InGa5As2P4 (P1)

This crystal was built from GaP (P63mc) by replacing 33.3% of the P by As in an ordered pattern, then replacing 16.7% of the Ga by In in an ordered pattern.

How was it computed?
Structure relaxed by PBEsol in the program VASP. Also run on that structure: the hybrid HSE06+D3(BJ) (VASP).

Computing times, on virtual CPUs of a shared server
Method | k-points | One run
PBEsol (VASP) | 4×4×4 | not given
r2SCAN (GPAW) | 4×4×4 | 11 min on 2 CPUs
HSE06+D3(BJ) (VASP) | 2×2×2 | not given
One run is the wall time to compute the 12-atom cell from scratch, at fixed geometry with those k-points, plus any analysis of its bands, orbitals and charges, which differs between methods.

The formation energy's elemental references include orthorhombic P.

Where are the atoms?
data_InGa5As2P4
_symmetry_space_group_name_H-M 'P1'
_symmetry_Int_Tables_number 1
_cell_length_a 6.48
_cell_length_b 6.806
_cell_length_c 6.814
_cell_angle_alpha 60.04
_cell_angle_beta 89.97
_cell_angle_gamma 89.94
loop_
_atom_site_label
_atom_site_fract_x
_atom_site_fract_y
_atom_site_fract_z
P1 0.8965 0.3302 0.0003
P2 0.8708 0.6661 0.3364
As1 0.8699 0.002 0.6645
P3 0.3689 0.9816 0.3492
P4 0.3689 0.3371 0.6472
As2 0.3688 0.6835 0.0024
In1 0.505 0.3253 0.9996
Ga1 0.5046 0.6666 0.3424
Ga2 0.491 0.0095 0.6568
Ga3 0.0041 0.9942 0.3298
Ga4 0.0041 0.3422 0.6617
Ga5 0.9915 0.6616 0.0097

What is known of its stability?
At 0 K, the machine-learned potential PET-OMAD-S finds no imaginary vibration at the zone centre. Its PBEsol energy of mixing from Ga3AsP2 and In3AsP2 in the Cmc21 structure is +7 meV/atom.

What does the calculation predict?
Method | Band gap (eV) | Formation energy (eV/atom) | Volume per atom (Å³)
PBEsol | 0.90 | −0.328 | 21.70
HSE06+D3(BJ) | 1.82 | n/a | n/a

In PBEsol the gap is direct in this ordered cell; the valence edge is mainly P p and As p; the conduction edge is mainly Ga s and P s.